Relaxed structures: TbH2O2Cl

Films of TbH2O2Cl with (010) faces were cut to different thicknesses. Each has the bulk's composition, and bare surfaces. The in-plane lattice was held at the bulk's, and all atoms relaxed.

TbH2O2Cl (P21/m), spin-polarized, not the ground state, relaxed in PBEsol (our DFT code):
{"group": "P2_1/m", "cell": {"a": 6.211, "b": 3.6, "c": 6.531, "beta": 106.16}, "sites": [["Cl", "2e", 0.2674, 0.25, 0.0653], ["H", "2e", 0.1405, 0.75, 0.8114], ["H", "2e", 0.3745, 0.25, 0.7383], ["O", "2e", 0.0471, 0.75, 0.6628], ["O", "2e", 0.3962, 0.25, 0.5949], ["Tb", "2e", 0.2154, 0.75, 0.386]]}

TbH2O2Cl (P21/m), spin-polarized, not the ground state, relaxed in r2SCAN (VASP):
{"group": "P2_1/m", "cell": {"a": 6.234, "b": 3.645, "c": 6.628, "beta": 106.91}, "sites": [["Cl", "2e", 0.2654, 0.25, 0.0668], ["H", "2e", 0.149, 0.75, 0.8048], ["H", "2e", 0.3801, 0.25, 0.7342], ["O", "2e", 0.051, 0.75, 0.661], ["O", "2e", 0.399, 0.25, 0.5938], ["Tb", "2e", 0.2134, 0.75, 0.3842]]}

The (010) surface of TbH2O2Cl (P21/m), 3.6 Å film, spin-polarized, not the ground state, relaxed in PBEsol (our DFT code):
12
Lattice="6.5314 -0.0001 0 -1.7286 5.9653 0 0 0 14.8002" pbc="T T F"
H 3.902 0.668 5.317
Cl -1.331 5.151 5.981
H 0.724 3.61 6.088
O 3.562 0.349 6.168
O 1.543 3.232 6.468
Tb 1.902 1.2 7.371
Tb 2.9 4.765 7.429
O 3.26 2.733 8.332
O 1.241 5.616 8.633
H 4.079 2.355 8.712
Cl 6.134 0.814 8.82
H 0.901 5.297 9.483

The (010) surface of TbH2O2Cl (P21/m), 5.4 Å film, spin-polarized, not the ground state, relaxed in PBEsol (our DFT code):
18
Lattice="6.5314 -0.0001 0 -1.7286 5.9653 0 0 0 16.6005" pbc="T T F"
Cl -1.523 5.827 5.25
H 1.809 3.915 5.448
H 4.763 0.069 6.196
O 2.019 3.289 6.159
Tb 2.037 1.151 6.531
O 3.906 0.022 6.687
H 4.008 1.974 8.3
Cl 0.048 2.182 8.3
O 3.06 2.222 8.3
Tb 1.943 4.295 8.3
H -0.834 5.115 8.3
O 0.029 5.563 8.3
O 3.906 0.022 9.914
Tb 2.037 1.151 10.069
H 4.763 0.069 10.404
O 2.019 3.289 10.442
H 1.809 3.915 11.152
Cl -1.523 5.827 11.351
